Relaxed structures: SnHgSe2

In a sheet of SnHgSe2, every Hg atom was replaced by Zn, Cd or Pb. Each began in the structure of SnHgSe2, and the atoms and the in-plane lattice relaxed within its symmetry.

A sheet of SnHgSe2, relaxed in PBEsol (VASP):
4
Lattice="4.2159 0 0 -2.108 3.6511 0 0 0 18.1302" pbc="T T F"
Se 2.108 1.217 6.583
Hg 0 0 7.4
Sn 0 0 10.266
Se 2.108 1.217 11.599

A sheet of SnHgSe2, relaxed in PBEsol+D3(BJ) (GPAW):
4
Lattice="4.1578 0 0 -2.0789 3.6008 0 0 0 18.1302" pbc="T T F"
Se 2.079 1.2 6.554
Hg 0 0 7.437
Sn 0 0 10.25
Se 2.079 1.2 11.606

A sheet of SnHgSe2, relaxed in r2SCAN (VASP):
4
Lattice="4.2388 0 0 -2.1194 3.6709 0 0 0 18.1302" pbc="T T F"
Se 2.119 1.224 6.565
Hg 0 0 7.38
Sn 0 0 10.286
Se 2.119 1.224 11.617

A sheet of SnHgSe2, relaxed in LDA (SIESTA):
4
Lattice="4.1979 0 0 -2.0989 3.6355 0 0 0 18.1302" pbc="T T F"
Se 2.099 1.212 6.56
Hg 0 0 7.43
Sn 0 0 10.25
Se 2.099 1.212 11.608

A sheet of SnZnSe2, relaxed in PBEsol (VASP):
4
Lattice="3.969 0 0 -1.9845 3.4372 0 0 0 17.825" pbc="T T F"
Se 1.984 1.146 6.587
Zn 0 0 7.174
Sn 0 0 9.967
Se 1.984 1.146 11.45

A sheet of SnCdSe2, unstable to distortion according to a learned potential, relaxed in PBEsol (VASP):
4
Lattice="4.1955 0 0 -2.0977 3.6334 0 0 0 18.0501" pbc="T T F"
Se 2.098 1.211 6.536
Cd 0 0 7.286
Sn 0 0 10.215
Se 2.098 1.211 11.568

A sheet of SnCdSe2, unstable to distortion according to a learned potential, relaxed in r2SCAN (VASP):
4
Lattice="4.23 0 0 -2.115 3.6633 0 0 0 18.0501" pbc="T T F"
Se 2.115 1.221 6.527
Cd 0 0 7.242
Sn 0 0 10.246
Se 2.115 1.221 11.59

A sheet of SnPbSe2, unstable to distortion according to a learned potential, relaxed in PBEsol (VASP):
4
Lattice="3.9065 0 0 -1.9532 3.3831 0 0 0 18.3072" pbc="T T F"
Se 1.953 1.128 5.324
Pb 0 0 6.924
Sn 0 0 11.157
Se 1.953 1.128 12.69

A sheet of SnPbSe2, unstable to distortion according to a learned potential, relaxed in PBEsol+D3(BJ) (GPAW):
4
Lattice="3.8729 0 0 -1.9365 3.354 0 0 0 18.3072" pbc="T T F"
Se 1.936 1.118 5.44
Pb 0 0 7.048
Sn 0 0 11.03
Se 1.936 1.118 12.576

A sheet of SnPbSe2, unstable to distortion according to a learned potential, relaxed in r2SCAN (VASP):
4
Lattice="3.9491 0 0 -1.9745 3.42 0 0 0 18.3072" pbc="T T F"
Se 1.975 1.14 5.179
Pb 0 0 6.766
Sn 0 0 11.318
Se 1.975 1.14 12.831

A sheet of SnPbSe2, unstable to distortion according to a learned potential, relaxed in LDA (SIESTA):
4
Lattice="3.9192 0 0 -1.9596 3.3941 0 0 0 18.3072" pbc="T T F"
Se 1.96 1.131 5.454
Pb 0 0 7.066
Sn 0 0 11.016
Se 1.96 1.131 12.559

A sheet of SnPbSe2, held on the lattice of SnHgSe2, relaxed in PBEsol (VASP):
4
Lattice="4.2159 0 0 -2.108 3.6511 0 0 0 18.1302" pbc="T T F"
Se 2.108 1.217 5.641
Pb 0 0 7.08
Sn 0 0 10.877
Se 2.108 1.217 12.249

A sheet of SnPbSe2, held on the lattice of SnHgSe2, relaxed in r2SCAN (VASP):
4
Lattice="4.239 0 0 -2.1195 3.6711 0 0 0 18.1302" pbc="T T F"
Se 2.12 1.224 5.496
Pb 0 0 6.936
Sn 0 0 11.022
Se 2.12 1.224 12.394
